Trigonal BaCaZn2Ag2 from first principles

This crystal was built from BaCaAu2Ag2 (P-3m1) by replacing Au by Zn.

The DFT code relaxed the cell in r2SCAN, with the DFT code's soft PAW datasets, plane waves to 500 eV, Gaussian smearing of 0.1 eV. A copy was also relaxed with PBEsol.

Computing times, on virtual CPUs of a shared AMD EPYC server
Method | k-points | One run
r2SCAN | 9×9×5 | 43 s on 1 CPU
PBEsol | 9×9×5 | 35 s on 1 CPU
r2SCAN+SOC | 9×9×5 | 60 s on 2 CPUs
HSE06 | 7×7×4 | 44 s on 4 CPUs
One run is the wall time to compute the 6-atom cell from scratch, at fixed geometry with those k-points, plus any analysis of its bands, orbitals and charges, which differs between methods.

The plasma energy is the unscreened one, from the bands' slopes on the Fermi surface, which was sampled on a fine grid of its own, and not on the k-mesh. It is not the plasmon's energy, which is shifted by transitions between bands. Among metals that have been measured, Drude fits to optical data mostly come within 10% of such values for simple and noble metals. They are up to about 40% lower for transition metals and their compounds, and lower still for strongly correlated ones. The mean over directions is a root mean square, and can be far from the value in any one direction: here the values in the basal plane and along c differ by a factor of up to 2.3. The resistivity is only the part that phonons cause in a perfect, ordered crystal, by the Boltzmann equation with harmonic phonons and no thermal expansion. In tests, half of 74 compounds measured 1.1 to 2 times r2SCAN's value, or 1.2 to 2.1 times PBEsol's, in part from their defects. A quarter measured more, carbides often several times as much, and a few about a third less than was computed. The mean over directions is the inverse of the mean conductivity, and is near a polycrystal's value.

Property | Method and value
Formation energy (eV/atom) | r2SCAN gives −0.273, PBEsol gives −0.255
Volume per atom (Å³) | r2SCAN gives 25.50, PBEsol gives 24.34
Resistivity from phonons at 300 K (mean over directions), in μΩ cm | PBEsol gives 32.5
Drude plasma energy (mean over directions), in eV | r2SCAN gives 4.51, PBEsol gives 4.43

It has no band gap in r2SCAN. It has none in HSE06 either.

At 0 K, PBEsol finds no imaginary vibration in a supercell of 108 atoms, though the machine-learned potential PET-OMAD-S finds a vibration that is very soft or unstable.

The crystal is trigonal (P-3m1). Its primitive cell in fractional coordinates:
a, b, c = 4.663, 4.663, 8.128 Å; α, β, γ = 90°, 90°, 120°
Ca 0 0 0.5
Ag 0.3333 0.6667 0.3
Ag 0.6667 0.3333 0.7
Ba 0 0 0
Zn 0.3333 0.6667 0.7001
Zn 0.6667 0.3333 0.2999